W2SiP (P4mm)

The starting structure is a calculated one from the Alexandria database (agm003183906).

How was it computed?
r2SCAN: meta-GGA DFT (our DFT code), gave the structure
HSE06: hybrid DFT (our DFT code), relaxed for itself
PBEsol: plane-wave DFT (our DFT code), relaxed for itself
RPA@r2SCAN: random-phase approximation (VASP), at the r2SCAN geometry

Computing times, on virtual CPUs of a shared AMD EPYC server
Method | k-points | One run
r2SCAN (our DFT code) | 11×11×6 | 30 s on 1 CPU
r2SCAN (VASP) | 11×11×6 | not given
PBEsol (our DFT code) | 11×11×6 | 22 s on 1 CPU
r2SCAN+rVV10 (VASP) | 11×11×6 | not given
HSE06 (our DFT code) | 9×9×5 | 30 s on 2 CPUs
HSEsol (our DFT code) | 9×9×5 | 28 s on 2 CPUs
RPA@r2SCAN (VASP) | n/a | not given
One run is the wall time to compute the 4-atom cell from scratch, at fixed geometry with those k-points, plus any analysis of its bands, orbitals and charges, which differs between methods. The RPA's time for a cell covers about twenty starts of its program, on the primitive cell and several k-meshes, which count as one run.

The formation energy's elemental references include orthorhombic P. The RPA's numerical error is about 5 meV per atom in a crystal with a clear gap and 15 in one without, or at times three times that, so it doesn't resolve smaller differences. The Fermi velocity is from interpolated bands, which at times puts it 10 to 20% too low. HSE06 tends to make a metal's bands too wide and its moments too large, so a GGA is often nearer to measurement. The density of states is a broadened average over interpolated bands, and can be 20% or more from the value at the Fermi level itself.

Where are the atoms?
The crystal is tetragonal, P4mm (No. 99), with a = 3.149 Å, c = 5.601 Å. Its sites are Si 1a (0, 0, 0.538); P 1b (1/2, 1/2, 0.797); W 1a (0, 0, 0.001), 1b (1/2, 1/2, 0.331).

What is known of its stability?
At 0 K, r2SCAN finds no imaginary vibration at the zone centre.

What does the calculation predict?
Property | r2SCAN | HSE06 | PBEsol | RPA@r2SCAN
Formation energy (eV/atom) | −0.250 | −0.292 | −0.377 | −0.240
Volume per atom (Å³) | 13.88 | 13.78 | 13.74 | n/a
Bulk modulus (GPa) | n/a | 263 | 255 | n/a
Density of states at E_F (states/eV per atom) | 0.26 | 0.23 | 0.28 | n/a
Shear modulus (GPa) | n/a | 193 | 176 | n/a
Debye temperature from elasticity (K) | n/a | 531 | 508 | n/a
Highest phonon at Γ (cm⁻¹) | 378 | 394 | 380 | n/a
Mean Fermi velocity (10⁵ m/s) | 6.5 | 7.2 | 6.3 | n/a

It has no band gap in r2SCAN, and the states at the Fermi level are mainly W d. It has none in HSE06 or HSEsol either.